Trigonal Be3Mn3Se4Te2 from first principles

Be3Mn3Se4Te2 was modelled from Mg3Zn3Se4Te2 (P3m1; itself made from ZnSe by substitution) by replacing Zn by Mn, then replacing Mg by Be.

Structure relaxed by r2SCAN in our DFT code. Also run on that structure: PBEsol+SOC (VASP). Relaxed separately: PBEsol (our DFT code).

Computing times, on virtual CPUs of a shared AMD EPYC server
Method | k-points | One run
r2SCAN (our DFT code) | 9×9×2 | 3.6 min on 1 CPU
r2SCAN (VASP) | 9×9×2 | not given
PBEsol (our DFT code) | 9×9×2 | 2 min on 1 CPU
PBEsol+SOC (VASP) | 9×9×2 | not given
HLE17 (VASP) | 9×9×2 | not given
r2SCAN+rVV10 (our DFT code) | 9×9×2 | 76 s on 2 CPUs
HISS (our DFT code) | 5×5×1 | 2.2 min on 2 CPUs
HSE06 (our DFT code) | 9×9×2 | 90 s on 16 CPUs
PBEsol+DMFT (w2dynamics) | 10×10×2 | not given
One run is the wall time to compute the 12-atom cell from scratch, at fixed geometry with those k-points, plus any analysis of its bands, orbitals and charges, which differs between methods. DMFT's k-points and times are for primitive cells, which can have fewer atoms, and one run covers its bands and all the iterations of its loop.

r2SCAN tends to overstate a metal's moments. The formation energy's elemental references include antiferromagnetic fcc Mn. The density of states is a broadened average over interpolated bands, and can be 20% or more from the value at the Fermi level itself. Bulk Be3Mn3Se4Te2 was computed with parallel spins. At its relaxed geometry under PBEsol, the lower of two antiparallel starts ends about 280 meV per magnetic atom lower, so the moment, gap and stability given are not the ground state's.

The crystal is trigonal, P3m1 (No. 156), with a = 3.950 Å, c = 20.458 Å. Its sites are Be 1b (1/3, 2/3, 0.1753), 1a (0, 0, 0.5166), 1b (1/3, 2/3, 0.6574); Mn 1a (0, 0, 0.9892), 1c (2/3, 1/3, 0.3306), 1c (2/3, 1/3, 0.8143); Se 1c (2/3, 1/3, 0.2074), 1b (1/3, 2/3, 0.5486), 1c (2/3, 1/3, 0.6903), 1a (0, 0, 0.8663); Te 1b (1/3, 2/3, 0.0565), 1a (0, 0, 0.3976).

Method | Formation energy (eV/atom) | Spin moment per atom (μB) | Volume per atom (Å³) | Density of states within 0.4 eV of E_F (states/eV per atom)
r2SCAN | −0.642 | 1.25 | 23.03 | 0.20
PBEsol | −0.272 | 1.08 | 20.99 | 0.50
PBEsol+SOC | n/a | 1.19 | n/a | 0.45

It has no band gap in r2SCAN, and the states at the Fermi level are mainly Mn d. HLE17 in the program VASP disagrees on the band gap, giving 0.35 eV. Dynamical mean-field theory (PBEsol+DMFT in w2dynamics; U = 6 eV and J = 0.76 eV on Mn d; a static U of 3 eV on Se p and 2 eV on Te p) describes the paramagnet at 600 K. Such results depend on U and J, and a gap is typically 0.6 eV off. The paramagnet is an insulator, whose states are 18% Mn d just below the gap and 20% just above. It has a gap of about 1.5 eV and unscreened d moments of up to 4.8 μB.

At 0 K, the machine-learned potential MACE-MPA-0 finds no imaginary vibration in a supercell of 48 atoms.